Relaxed structures: Sn3S4Se2

In a sheet of Sn3S4Se2, every Sn atom was replaced by Ge or Hf. Each began in the structure of Sn3S4Se2, and the atoms and the in-plane lattice relaxed within its symmetry.

A sheet of Ge3S4Se2, relaxed in PBEsol (VASP):
9
Lattice="9.1285 -0.0022 0 -0.6545 3.3965 0 0 0 15.9206" pbc="T T F"
S 1.947 0.375 6.512
S 7.824 1.508 6.528
S 4.564 2.641 6.494
Ge 0.003 0.001 7.902
Ge 5.845 1.126 7.886
Ge 2.626 2.267 7.879
S 3.923 0.756 9.247
Se 0.679 1.892 9.427
Se 6.485 3.011 9.423

A sheet of Hf3S4Se2, relaxed in PBEsol (VASP):
9
Lattice="9.594 -0.0007 0 -0.6873 3.5666 0 0 0 16.1346" pbc="T T F"
S 2.044 0.394 6.56
S 8.223 1.585 6.588
S 4.809 2.776 6.552
Hf 0.003 0.001 7.979
Hf 6.146 1.184 7.978
Hf 2.756 2.381 7.968
S 4.1 0.79 9.4
Se 0.709 1.986 9.605
Se 6.835 3.167 9.605

A sheet of Ge3S4Se2, held on the lattice of Sn3S4Se2, relaxed in PBEsol (VASP):
9
Lattice="9.7765 -0.0002 0 -0.7002 3.6335 0 0 0 16.1158" pbc="T T F"
S 2.095 0.404 6.67
S 8.38 1.615 6.691
S 4.881 2.825 6.664
Ge 0.007 0.001 7.988
Ge 6.245 1.203 8.004
Ge 2.819 2.427 7.97
S 4.2 0.809 9.278
Se 0.729 2.025 9.445
Se 6.949 3.223 9.45
